Monoclinic Au3GaSn from first principles

The starting structure is a calculated one from the Alexandria database (agm003705526).

Structure relaxed by r2SCAN in our DFT code. Relaxed separately: PBEsol (our DFT code) and the machine-learned potential MACE-MPA-0.

Computing times, on virtual CPUs of a shared AMD EPYC server
Method | k-points | One run
r2SCAN (our DFT code) | 6×8×4 | 2.1 min on 1 CPU
r2SCAN (GPAW) | 6×8×4 | not given
PBEsol (our DFT code) | 6×8×4 | 78 s on 1 CPU
r2SCAN+SOC (our DFT code) | 6×8×4 | 76 s on 4 CPUs
HSE06 (our DFT code) | 6×8×4 | 1.7 min on 8 CPUs
MACE-MPA-0 | n/a | under 1 s on 1 CPU
One run is the wall time to compute the 10-atom cell from scratch, at fixed geometry with those k-points, plus any analysis of its bands, orbitals and charges, which differs between methods.

The density of states is a broadened average over interpolated bands, and can be 20% or more from the value at the Fermi level itself.

data_Au3GaSn
_symmetry_space_group_name_H-M 'P21/m'
_symmetry_Int_Tables_number 11
_cell_length_a 5.517
_cell_length_b 4.181
_cell_length_c 8.813
_cell_angle_alpha 90
_cell_angle_beta 94.73
_cell_angle_gamma 90
loop_
_atom_site_label
_atom_site_fract_x
_atom_site_fract_y
_atom_site_fract_z
Ga1 0.7614 0.25 0.155
Sn1 0.3362 0.25 0.3536
Au1 0.0548 0.75 0.2078
Au2 0.1819 0.75 0.5422
Au3 0.31 0.25 0.0299

Property | r2SCAN | PBEsol | MACE-MPA-0
Formation energy (eV/atom) | −0.104 | −0.141 | −0.147
Volume per atom (Å³) | 20.26 | 19.70 | 21.22
Bulk modulus (GPa) | n/a | n/a | 66
Density of states at E_F (states/eV per atom) | 0.33 | 0.35 | n/a
Highest phonon at Γ (cm⁻¹) | n/a | 181 | 143

It has no band gap in r2SCAN. It has none in HSE06 either.

At 0 K, PBEsol finds almost no stiffness against one strain.